Relaxed structures: Te

In pure Te, one Te atom in 27 was replaced by P, As or Br. All runs used one cell of 27 atoms, in which the atoms and the lattice relaxed.

P substituting for Te in Te (P3121), 1 in 27, relaxed in PBE+D3(BJ) (VASP):
27
Lattice="0 7.5477 5.8891 -6.4855 3.6972 -5.7908 -6.4855 -3.6972 5.7908" pbc="T T T"
P -5.32 3.714 -3.85
Te -6.932 4.734 -2.103
Te -7.08 2.65 0.031
Te -2.788 2.657 0.035
Te -9.256 6.372 0.042
Te -4.952 6.377 0.058
Te -11.44 2.451 0.166
Te -6.932 10.242 0.293
Te -7.438 0.017 1.941
Te -3.106 0.017 1.941
Te -9.595 3.737 1.987
Te -5.255 3.742 2.014
Te -0.939 3.768 1.978
Te -7.424 7.511 2.003
Te -3.11 7.542 1.993
Te -4.954 8.828 3.815
Te -4.95 1.033 3.943
Te -9.311 1.124 3.856
Te -11.438 4.902 3.922
Te -7.124 4.904 3.922
Te -2.77 4.907 3.939
Te -9.273 8.622 3.945
Te -7.124 2.678 5.85
Te -4.95 6.549 5.828
Te -9.311 6.458 5.915
Te -5.255 3.839 7.757
Te -7.08 4.932 9.74

Br substituting for Te in Te (P3121), 1 in 27, relaxed in PBE+D3(BJ) (VASP) (doubtful):
27
Lattice="0 7.4207 6.0713 -6.3743 3.6819 -6.0367 -6.3743 -3.6819 6.0367" pbc="T T T"
Br -5.457 3.688 -4.021
Te -7.122 4.849 -1.785
Te -7.005 2.63 0.017
Te -2.707 2.642 -0.005
Te -4.852 6.337 0.027
Te -9.06 6.312 0.065
Te -7.288 0.006 2.016
Te -2.98 0.006 2.016
Te -9.362 3.7 2.023
Te -0.815 3.685 1.994
Te -2.987 7.415 2.043
Te -5.119 3.716 2.088
Te -7.189 7.43 2.072
Te -9.11 1.076 4.046
Te -4.834 1.076 4.033
Te -11.227 4.779 4.04
Te -2.685 4.803 4.002
Te -6.988 4.808 4.084
Te -9.081 8.474 4.072
Te -4.842 8.466 4.078
Te -0.748 6.266 5.852
Te -4.842 -1.032 6.026
Te -6.988 2.625 6.02
Te -9.11 6.357 6.058
Te -4.834 6.357 6.07
Te -5.119 3.717 8.015
Te -7.005 4.804 10.087
